Relaxed structures: Rh3Ni

Films of Rh3Ni with (111) faces were cut to different thicknesses. Each has the bulk's composition, and bare surfaces. The in-plane lattice was held at the bulk's, and all atoms relaxed.

The (111) surface of Rh3Ni (Pm-3m), 4.3 Å film, spin-polarized, relaxed in PBEsol:
8
Lattice="5.2637 0 0 -2.6319 4.5585 0 0 0 15.1489" pbc="T T F"
Rh 0 1.536 6.544
Ni 2.632 1.519 6.534
Rh -1.301 3.79 6.544
Rh 1.301 3.79 6.544
Rh 1.33 0.768 8.604
Rh 3.933 0.768 8.604
Ni 0 3.039 8.615
Rh 2.632 3.022 8.604

The (111) surface of Rh3Ni (Pm-3m), 6.4 Å film, spin-polarized, relaxed in PBEsol:
12
Lattice="5.2637 0 0 -2.6319 4.5585 0 0 0 17.2979" pbc="T T F"
Rh 0 1.529 6.548
Rh -1.308 3.794 6.548
Rh 1.308 3.794 6.548
Ni 2.632 1.519 6.577
Rh 1.316 0.76 8.649
Rh 3.948 0.76 8.649
Ni 0 3.039 8.649
Rh 2.632 3.039 8.649
Ni 0 0 10.72
Rh -1.308 2.284 10.75
Rh 1.308 2.284 10.75
Rh 0 4.549 10.75

The (111) surface of Rh3Ni (Pm-3m), 8.6 Å film, spin-polarized, relaxed in PBEsol:
16
Lattice="5.2637 0 0 -2.6319 4.5585 0 0 0 19.4468" pbc="T T F"
Rh 0 1.532 6.532
Rh -1.305 3.792 6.532
Rh 1.305 3.792 6.532
Ni 2.632 1.519 6.586
Rh 1.312 0.758 8.658
Rh 3.951 0.758 8.658
Ni 0 3.039 8.655
Rh 2.632 3.043 8.658
Ni 0 0 10.792
Rh -1.312 2.281 10.788
Rh 1.312 2.281 10.788
Rh 0 4.555 10.788
Rh 0 1.507 12.915
Ni 2.632 1.519 12.861
Rh -1.327 3.805 12.915
Rh 1.327 3.805 12.915

The (111) surface of Rh3Ni (Pm-3m), 10.7 Å film, spin-polarized, relaxed in PBEsol:
20
Lattice="5.2637 0 0 -2.6319 4.5585 0 0 0 21.5958" pbc="T T F"
Rh 0 1.534 6.532
Rh -1.303 3.791 6.532
Rh 1.303 3.791 6.532
Ni 2.632 1.519 6.577
Rh 1.314 0.758 8.646
Rh 3.95 0.758 8.646
Rh 2.632 3.042 8.646
Ni 0 3.039 8.663
Ni 0 0 10.798
Rh 2.632 0 10.798
Rh -1.316 2.279 10.798
Rh 1.316 2.279 10.798
Ni 2.632 1.519 12.933
Rh 0 1.517 12.95
Rh -1.318 3.8 12.95
Rh 1.318 3.8 12.95
Ni 0 3.039 15.018
Rh 1.328 0.767 15.064
Rh 3.935 0.767 15.064
Rh 2.632 3.024 15.064
